Relaxed structures: RuCoNiSi6

In RuCoNiSi6, every Ni atom was replaced by V, Pd, Ir or Pt. Each began in the structure of RuCoNiSi6, and the atoms and the lattice relaxed within its symmetry.

RuCoPtSi6 (P3m1), held on the lattice of RuCoNiSi6, relaxed in PBE:
{"group": "P3m1", "cell": {"a": 3.86, "c": 9.606}, "sites": [["Co", "1a", 0, 0, 0.3328], ["Pt", "1b", "1/3", "2/3", 0.0086], ["Ru", "1c", "2/3", "1/3", 0.66], ["Si", "1a", 0, 0, 0.1035], ["Si", "1a", 0, 0, 0.5668], ["Si", "1b", "1/3", "2/3", 0.2687], ["Si", "1b", "1/3", "2/3", 0.7457], ["Si", "1c", "2/3", "1/3", 0.4072], ["Si", "1c", "2/3", "1/3", 0.9067]]}
